Crystal record: Hf2Nb3CN4 (Cm)

The starting structure is that of NbN (Fm-3m), with 1/5 of the N replaced by C and 2/5 of the Nb replaced by Hf in one ordered arrangement.

How was it computed?
The geometry is from PBEsol (VASP, 520 eV cutoff) under symmetry constraints. Values from the machine-learned potential PET-MAD-S 1.6 follow a separate relaxation.

Computing times, on virtual CPUs of a shared server
Method | k-points | One run
PBEsol (VASP) | 10×10×10 | 4.9 min on 6 CPUs
PET-MAD-S 1.6 | n/a | under 1 s on 1 CPU
One run is the wall time to compute the 10-atom cell from scratch, at fixed geometry with those k-points, plus any analysis of its bands, orbitals and charges, which differs between methods.

A machine-learned potential finds that this structure, once disturbed, distorts and gains at least 7 meV per atom. The formation energy's elemental references include diamond-cubic C. The density of states is a broadened average over interpolated bands, and can be 20% or more from the value at the Fermi level itself. The k-mesh alone can make changes of about 3% in the density of states, so its trend here is hardly resolved.

Where are the atoms?
The crystal is monoclinic (Cm). Its primitive cell in extended XYZ format, in Å:
10
Lattice="0 -3.137 0 -2.5411 1.5685 -4.5645 5.1386 1.5685 -4.5646" pbc="T T T"
C -2.521 -1.569 -4.554
N 2.555 1.569 -6.393
N 2.568 0 -3.674
N 0.058 0 -5.51
N 0.006 -1.569 -2.685
Nb -1.213 0 -3.76
Nb 1.222 -1.569 -4.465
Nb 1.287 0 -1.793
Hf 3.89 0 -5.501
Hf 1.298 0 -7.31

What does the calculation predict?
Method | Formation energy (eV/atom) | Volume per atom (Å³) | Bulk modulus (GPa) | Density of states at E_F (states/eV per atom)
PBEsol | −1.406 | 11.00 | n/a | 0.36
PET-MAD-S 1.6 | −1.404 | 11.39 | 241 | n/a

It has no band gap in PBEsol, and the states at the Fermi level are mainly Nb d.

What is known of its stability?
At 0 K, PET-MAD-S 1.6 finds it unstable, with imaginary vibration in a supercell of 80 atoms (down to 35i cm⁻¹).